Relaxed structures: BaMoSbO6

In BaMoSbO6, every Sb atom was replaced by P or Bi. Each began in the structure of BaMoSbO6, and the atoms and the lattice relaxed within its symmetry.

BaMoSbO6 (P312), relaxed in PBEsol (Quantum ESPRESSO):
{"group": "P312", "cell": {"a": 5.386, "c": 5.574}, "sites": [["Ba", "1a", 0, 0, 0], ["Mo", "1d", "1/3", "2/3", 0.5], ["O", "6l", 0.0124, 0.4062, 0.7018], ["Sb", "1f", "2/3", "1/3", 0.5]]}

BaMoPO6 (P312), spin-polarized, relaxed in PBEsol (Quantum ESPRESSO):
{"group": "P312", "cell": {"a": 4.998, "c": 5.626}, "sites": [["Ba", "1a", 0, 0, 0], ["Mo", "1d", "1/3", "2/3", 0.5], ["O", "6l", 0.4137, 0.0341, 0.6802], ["P", "1f", "2/3", "1/3", 0.5]]}

BaMoBiO6 (P312), unstable to distortion according to a learned potential, relaxed in PBEsol (Quantum ESPRESSO):
{"group": "P312", "cell": {"a": 5.58, "c": 5.503}, "sites": [["Ba", "1a", 0, 0, 0], ["Bi", "1f", "2/3", "1/3", 0.5], ["Mo", "1d", "1/3", "2/3", 0.5], ["O", "6l", 0.0357, 0.41, 0.7068]]}

BaMoBiO6 (P312), held on the lattice of BaMoSbO6, relaxed in r2SCAN (VASP):
{"group": "P312", "cell": {"a": 5.378, "c": 5.624}, "sites": [["Ba", "1a", 0, 0, 0], ["Bi", "1f", "2/3", "1/3", 0.5], ["Mo", "1d", "1/3", "2/3", 0.5], ["O", "6l", 0.0304, 0.4035, 0.7062]]}

BaMoBiO6 (P312), held on the lattice of BaMoSbO6, relaxed in PBEsol (Quantum ESPRESSO):
{"group": "P312", "cell": {"a": 5.387, "c": 5.573}, "sites": [["Ba", "1a", 0, 0, 0], ["Bi", "1f", "2/3", "1/3", 0.5], ["Mo", "1d", "1/3", "2/3", 0.5], ["O", "6l", 0.0327, 0.4036, 0.7078]]}
